Relaxed structures: In

Biaxial strain was applied to pure In in the (100) plane. Positive strain is tensile. The atoms and the rest of the lattice relaxed, so that the only stress is the imposed one.

In (I4/mmm), relaxed in rev-vdW-DF2 (VASP):
{"group": "I4/mmm", "cell": {"a": 3.243, "c": 5.101}, "sites": [["In", "2a", 0, 0, 0]]}

In (I4/mmm), relaxed in OFR2 (VASP):
{"group": "I4/mmm", "cell": {"a": 3.185, "c": 5.049}, "sites": [["In", "2a", 0, 0, 0]]}

In (I4/mmm), -1.5% biaxial strain in the (100) plane, relaxed in r2SCAN (our DFT code):
{"group": "Immm", "cell": {"a": 3.166, "b": 3.266, "c": 5.006}, "sites": [["In", "2a", 0, 0, 0]]}

In (I4/mmm), -1.5% biaxial strain in the (100) plane, relaxed in PBEsol (our DFT code):
{"group": "Immm", "cell": {"a": 3.142, "b": 3.242, "c": 4.945}, "sites": [["In", "2a", 0, 0, 0]]}

In (I4/mmm), -1.5% biaxial strain in the (100) plane, relaxed in rev-vdW-DF2 (VASP):
{"group": "Immm", "cell": {"a": 3.193, "b": 3.292, "c": 5.027}, "sites": [["In", "2a", 0, 0, 0]]}

In (I4/mmm), -1.5% biaxial strain in the (100) plane, relaxed in OFR2 (VASP):
{"group": "Immm", "cell": {"a": 3.137, "b": 3.242, "c": 4.973}, "sites": [["In", "2a", 0, 0, 0]]}

In (I4/mmm), -1.5% biaxial strain in the (100) plane, relaxed in r2SCAN+SOC (our DFT code):
{"group": "Immm", "cell": {"a": 3.164, "b": 3.263, "c": 5.006}, "sites": [["In", "2a", 0, 0, 0]]}

In (I4/mmm), +1.5% biaxial strain in the (100) plane, relaxed in r2SCAN (our DFT code):
{"group": "Immm", "cell": {"a": 3.18, "b": 3.262, "c": 5.158}, "sites": [["In", "2a", 0, 0, 0]]}

In (I4/mmm), +1.5% biaxial strain in the (100) plane, relaxed in PBEsol (our DFT code):
{"group": "Immm", "cell": {"a": 3.156, "b": 3.238, "c": 5.096}, "sites": [["In", "2a", 0, 0, 0]]}

In (I4/mmm), +1.5% biaxial strain in the (100) plane, relaxed in rev-vdW-DF2 (VASP):
{"group": "Immm", "cell": {"a": 3.205, "b": 3.29, "c": 5.18}, "sites": [["In", "2a", 0, 0, 0]]}

In (I4/mmm), +1.5% biaxial strain in the (100) plane, relaxed in r2SCAN+SOC (our DFT code):
{"group": "Immm", "cell": {"a": 3.177, "b": 3.26, "c": 5.159}, "sites": [["In", "2a", 0, 0, 0]]}

In (I4/mmm), +3% biaxial strain in the (100) plane, relaxed in r2SCAN (our DFT code):
{"group": "Immm", "cell": {"a": 3.146, "b": 3.311, "c": 5.234}, "sites": [["In", "2a", 0, 0, 0]]}

In (I4/mmm), +3% biaxial strain in the (100) plane, relaxed in PBEsol (our DFT code):
{"group": "Immm", "cell": {"a": 3.125, "b": 3.285, "c": 5.171}, "sites": [["In", "2a", 0, 0, 0]]}

In (I4/mmm), +3% biaxial strain in the (100) plane, relaxed in rev-vdW-DF2 (VASP):
{"group": "Immm", "cell": {"a": 3.176, "b": 3.339, "c": 5.257}, "sites": [["In", "2a", 0, 0, 0]]}

In (I4/mmm), +3% biaxial strain in the (100) plane, relaxed in r2SCAN+SOC (our DFT code):
{"group": "Immm", "cell": {"a": 3.144, "b": 3.308, "c": 5.235}, "sites": [["In", "2a", 0, 0, 0]]}

In (I4/mmm), +3% biaxial strain in the (100) plane, other dimensions held, relaxed in r2SCAN (our DFT code):
{"group": "Immm", "cell": {"a": 3.214, "b": 3.311, "c": 5.234}, "sites": [["In", "2a", 0, 0, 0]]}

In (I4/mmm), +3% biaxial strain in the (100) plane, other dimensions held, relaxed in PBEsol (our DFT code):
{"group": "Immm", "cell": {"a": 3.19, "b": 3.285, "c": 5.171}, "sites": [["In", "2a", 0, 0, 0]]}

In (I4/mmm), +3% biaxial strain in the (100) plane, other dimensions held, relaxed in rev-vdW-DF2 (VASP):
{"group": "Immm", "cell": {"a": 3.242, "b": 3.339, "c": 5.257}, "sites": [["In", "2a", 0, 0, 0]]}

In (I4/mmm), +3% biaxial strain in the (100) plane, other dimensions held, relaxed in r2SCAN+SOC (our DFT code):
{"group": "Immm", "cell": {"a": 3.212, "b": 3.308, "c": 5.235}, "sites": [["In", "2a", 0, 0, 0]]}
